Crystal record: C18H10F2N2 (P21/c)

C18H10F2N2 was derived from C18H10Cl2N2 (P21/c) by replacing Cl by F.

VASP relaxed the cell in HSE06+D3, with PBE PAW potentials (H, C, N, F), a 520 eV cutoff, Gaussian smearing of 0.02 eV, 25% exact exchange screened at 0.2 1/Å, and energies, forces and stresses corrected to twice the k-points along each axis by r2SCAN's change. A copy was also relaxed with r2SCAN+D3(BJ) (our DFT code).

Computing times, on virtual CPUs of a shared AMD EPYC server
Method | k-points | One run
HSE06+D3 (VASP) | 1×3×2 | not given
r2SCAN+D3(BJ) (our DFT code) | 2×4×3 | 1.7 min on 2 CPUs
SCAN (VASP) | 2×4×3 | not given
MVS (VASP) | 2×4×3 | not given
HISS (our DFT code) | 1×3×2 | 1.7 min on 2 CPUs
One run is the wall time to compute the 64-atom cell from scratch, at fixed geometry with those k-points, plus any analysis of its bands, orbitals and charges, which differs between methods. Semilocal runs correct the energies, forces and stresses of HSE06+D3 (VASP) and HISS (our DFT code) for a coarse k-mesh, and a single run's time leaves them out.

The formation energy's elemental references include diamond-cubic C. HSE06+D3 (VASP): In tests on layered crystals, this functional mostly had a layer's own lattice within 1%, but put the layers 2 to 3% too far apart. The HSE06+D3 k-mesh is coarse, which can put its gap about 0.05 eV off.

Monoclinic, P21/c (No. 14), with a = 14.201 Å, b = 5.743 Å, c = 7.841 Å, β = 101.4°
H 4e (0.6101, 0.063, 0.276), 4e (0.2367, 0.371, 0.397), 4e (0.0585, 0.885, 0.066), 4e (0.1938, 0.611, 0.079), 4e (0.4279, 0.119, 0.072)
C 4e (0.2299, 0.206, 0.328), 4e (0.1430, 0.140, 0.229), 4e (0.1288, 0.929, 0.140), 4e (0.2044, 0.775, 0.147), 4e (0.7070, 0.337, 0.253), 4e (0.3066, 0.051, 0.338), 4e (0.4050, 0.055, 0.430), 4e (0.5532, 0.341, 0.110), 4e (0.4586, 0.283, 0.041)
N 4e (0.6223, 0.214, 0.219)
F 4e (0.0673, 0.286, 0.216)

Method | Band gap (eV) | Formation energy (eV/atom) | Volume per atom (Å³)
HSE06+D3 | 2.92 | n/a | 9.79
r2SCAN+D3(BJ) | 2.24 | −0.184 | 9.50

In HSE06+D3 the gap is nearly direct; the valence edge is mainly C p and N p. The machine-learned potential SevenNet-0+D3(BJ) has no result, as it relaxes the crystal to another structure.

At 0 K, rVV10 in our DFT code finds no imaginary vibration at the zone centre.